Computed properties of Al2NiCu2 (I4/mmm)

This crystal was derived from Ti2CoCu2 (I4/mmm) by replacing Ti by Al, then replacing Co by Ni.

The geometry is from PBEsol (VASP, 500 eV cutoff) under symmetry constraints. Values from the machine-learned potential MACE-MPA-0 follow a separate relaxation.

Computing times, on virtual CPUs of a shared Intel Xeon server
Method | k-points | One run
PBEsol (VASP) | 12×12×12 | 2.6 min on 1 CPU
MS-PBEl (VASP) | 12×12×12 | 7.6 min on 2 CPUs
r2SCAN (VASP) | 12×12×12 | 3.8 min on 2 CPUs
RPA@PBEsol (VASP) | n/a | 64 min on 16 CPUs
MACE-MPA-0 | n/a | under 1 s on 1 CPU
One run is the wall time to compute the 5-atom cell from scratch, at fixed geometry with those k-points, plus any analysis of its bands, orbitals and charges, which differs between methods. The RPA's time for a cell covers about twenty starts of its program, on the primitive cell and several k-meshes, which count as one run.

The properties listed below are for a state with no moment on Ni. The density of states is a broadened average over interpolated bands, and can be 20% or more from the value at the Fermi level itself.

Method | Formation energy (eV/atom) | Volume per atom (Å³) | Bulk modulus (GPa) | Density of states at E_F (states/eV per atom)
PBEsol | −0.401 | 12.04 | n/a | 0.30
MACE-MPA-0 | −0.384 | 12.38 | 146 | n/a

It has no band gap in PBEsol. The force field EAM has no result, as it relaxes the crystal to another structure.

At 0 K, MACE-MPA-0 finds no imaginary vibration in a supercell of 80 atoms. The RPA's numerical error is about 5 meV per atom in a crystal with a clear gap and 15 in one without (40 in a magnetic metal), or at times three times that, so it doesn't resolve smaller differences. Its formation energies count from magnetic elements whose own energies can be 0.1 to 0.2 eV per atom off. In RPA@PBEsol (VASP), at the PBEsol geometry and so with some strain energy, this crystal's formation energy from the elements is −0.374 eV/atom.

{"space_group": "I4/mmm (No. 139)", "abc_angstrom": [2.942, 2.942, 13.908], "angles": [90, 90, 90], "sites": [["Al", "4e", 0, 0, 0.4008], ["Ni", "2a", 0, 0, 0], ["Cu", "4e", 0, 0, 0.2008]]}